Relaxed structures: GdCd2

The amount of Lu in GdCd2 was varied, by putting it in place of one Gd atom in cells of 36, 18 and 12 atoms. In each cell the atoms and the lattice relaxed.

GdCd2 (P6/mmm), spin-polarized, relaxed in PBEsol:
{"group": "P6/mmm", "cell": {"a": 4.919, "c": 3.373}, "sites": [["Cd", "2d", "1/3", "2/3", 0.5], ["Gd", "1a", 0, 0, 0]]}

GdCd2 (P6/mmm), spin-polarized, relaxed in r2SCAN:
{"group": "P6/mmm", "cell": {"a": 4.968, "c": 3.449}, "sites": [["Cd", "2d", "1/3", "2/3", 0.5], ["Gd", "1a", 0, 0, 0]]}

GdCd2 (P6/mmm), spin-polarized, relaxed in HSE06:
{"group": "P6/mmm", "cell": {"a": 4.993, "c": 3.49}, "sites": [["Cd", "2d", "1/3", "2/3", 0.5], ["Gd", "1a", 0, 0, 0]]}

GdCd2 (P6/mmm), spin-polarized, relaxed in HISS:
{"group": "P6/mmm", "cell": {"a": 4.978, "c": 3.507}, "sites": [["Cd", "2d", "1/3", "2/3", 0.5], ["Gd", "1a", 0, 0, 0]]}

Lu substituting for Gd in GdCd2 (P6/mmm), 8.33% Lu, spin-polarized, relaxed in PBEsol:
{"group": "P6/mmm", "cell": {"a": 9.824, "c": 10.111}, "sites": [["Cd", "2d", "1/3", "2/3", 0.5], ["Cd", "4h", "1/3", "2/3", 0.1665], ["Cd", "6m", 0.1667, 0.3334, 0.5], ["Cd", "12o", 0.1658, 0.3316, 0.1648], ["Gd", "2e", 0, 0, 0.3343], ["Gd", "3f", 0, 0.5, 0], ["Gd", "6i", 0, 0.5, 0.3331], ["Lu", "1a", 0, 0, 0]]}

Lu substituting for Gd in GdCd2 (P6/mmm), 8.33% Lu, spin-polarized, relaxed in r2SCAN:
{"group": "P6/mmm", "cell": {"a": 9.909, "c": 10.372}, "sites": [["Cd", "2d", "1/3", "2/3", 0.5], ["Cd", "4h", "1/3", "2/3", 0.168], ["Cd", "6m", 0.1667, 0.3334, 0.5], ["Cd", "12o", 0.1657, 0.3314, 0.1636], ["Gd", "2e", 0, 0, 0.3341], ["Gd", "3f", 0, 0.5, 0], ["Gd", "6i", 0, 0.5, 0.333], ["Lu", "1a", 0, 0, 0]]}

Lu substituting for Gd in GdCd2 (P6/mmm), 16.7% Lu, spin-polarized, relaxed in PBEsol:
{"group": "R-3m", "cell": {"a": 8.49, "c": 20.234}, "sites": [["Cd", "36i", 0, 0.3321, 0.9173], ["Gd", "3b", 0, 0, 0.5], ["Gd", "6c", 0, 0, 0.1672], ["Gd", "6c", 0, 0, 0.3335], ["Lu", "3a", 0, 0, 0]]}

Lu substituting for Gd in GdCd2 (P6/mmm), 16.7% Lu, spin-polarized, relaxed in r2SCAN:
{"group": "R-3m", "cell": {"a": 8.561, "c": 20.74}, "sites": [["Cd", "36i", 0, 0.3321, 0.0825], ["Gd", "3b", 0, 0, 0.5], ["Gd", "6c", 0, 0, 0.1668], ["Gd", "6c", 0, 0, 0.3332], ["Lu", "3a", 0, 0, 0]]}

Lu substituting for Gd in GdCd2 (P6/mmm), 25% Lu, spin-polarized, relaxed in PBEsol:
{"group": "Fmmm", "cell": {"a": 6.718, "b": 9.797, "c": 16.977}, "sites": [["Cd", "16j", 0.25, 0.25, 0.0825], ["Cd", "16n", 0.2486, 0, 0.1658], ["Gd", "4b", 0, 0, 0.5], ["Gd", "8c", 0, 0.25, 0.25], ["Lu", "4a", 0, 0, 0]]}

Lu substituting for Gd in GdCd2 (P6/mmm), 25% Lu, spin-polarized, relaxed in r2SCAN:
{"group": "Fmmm", "cell": {"a": 6.899, "b": 9.867, "c": 17.102}, "sites": [["Cd", "16j", 0.25, 0.25, 0.0825], ["Cd", "16n", 0.247, 0, 0.1657], ["Gd", "4b", 0, 0, 0.5], ["Gd", "8c", 0, 0.25, 0.25], ["Lu", "4a", 0, 0, 0]]}

Lu substituting for Gd in GdCd2 (P6/mmm), 25% Lu, spin-polarized, relaxed in HSE06:
{"group": "Fmmm", "cell": {"a": 6.966, "b": 9.94, "c": 17.222}, "sites": [["Cd", "16j", 0.25, 0.25, 0.0826], ["Cd", "16n", 0.2483, 0, 0.1658], ["Gd", "4b", 0, 0, 0.5], ["Gd", "8c", 0, 0.25, 0.25], ["Lu", "4a", 0, 0, 0]]}

Lu substituting for Gd in GdCd2 (P6/mmm), 25% Lu, spin-polarized, relaxed in HISS:
{"group": "Fmmm", "cell": {"a": 6.981, "b": 9.916, "c": 17.175}, "sites": [["Cd", "16j", 0.25, 0.25, 0.0826], ["Cd", "16n", 0.2481, 0, 0.1658], ["Gd", "4b", 0, 0, 0.5], ["Gd", "8c", 0, 0.25, 0.25], ["Lu", "4a", 0, 0, 0]]}
